Computed properties of LaCd5 (P6/mmm)

This crystal was derived from LaAg5 (P6/mmm) by replacing Ag by Cd.

How was it computed?
Structure relaxed by r2SCAN in our DFT code. Relaxed separately: the hybrid HSE06 (our DFT code).

Computing times, on virtual CPUs of a shared AMD EPYC server
Method | k-points | One run
r2SCAN (our DFT code) | 7×7×8 | 33 s on 1 CPU
r2SCAN+D3(BJ) (VASP) | 7×7×8 | not given
HSE06 (our DFT code) | 6×6×7 | 31 s on 6 CPUs
One run is the wall time to compute the 6-atom cell from scratch, at fixed geometry with those k-points, plus any analysis of its bands, orbitals and charges, which differs between methods.

The plasma energy is the unscreened one, from the bands' slopes on the Fermi surface, which was sampled on a fine grid of its own, and not on the k-mesh. It is not the plasmon's energy, which is shifted by transitions between bands. Among metals that have been measured, Drude fits to optical data mostly come within 10% of such values for simple and noble metals. They are up to about 40% lower for transition metals and their compounds, and lower still for strongly correlated ones. The mean over directions is a root mean square. The product ρλ of resistivity and mean free path follows from the Fermi surface alone, which was sampled on a fine grid of its own, and not on the k-mesh. It assumes one mean free path λ for all electrons, and gives neither ρ nor λ by itself. The smaller it is, the less resistivity a thin film's or wire's surfaces add. As a guide to real films it is rough: among metals that have been measured, fits to resistivity against thickness match it for some, and are larger for most, at times tenfold. The mean over directions is a harmonic one. HSE06 tends to make a metal's bands too wide and its moments too large, so a GGA is often nearer to measurement.

What does the calculation predict?
Property | r2SCAN | HSE06
Formation energy (eV/atom) | −0.273 | −0.280
Volume per atom (Å³) | 24.20 | 24.57
Drude plasma energy (mean over directions), in eV | 4.08 | n/a
Resistivity times mean free path, ρλ (mean over directions), in 10⁻¹⁶ Ω m² | 19.5 | n/a

It has no band gap in r2SCAN, and the states at the Fermi level are mainly La d and Cd p. It has none in HSE06 either. LDA in the program Quantum ESPRESSO disagrees on the volume per atom, giving 22.32 Å³.

What is known of its stability?
At 0 K, PBEsol in our DFT code finds a vibration that is very soft or unstable, though HSE06 finds no imaginary vibration at the zone centre.

Where are the atoms?
{"space_group": "P6/mmm (No. 191)", "abc_angstrom": [5.934, 5.934, 4.761], "angles": [90, 90, 120], "sites": [["Cd", "2c", 0.3333, 0.6667, 0], ["Cd", "3g", 0, 0.5, 0.5], ["La", "1a", 0, 0, 0]]}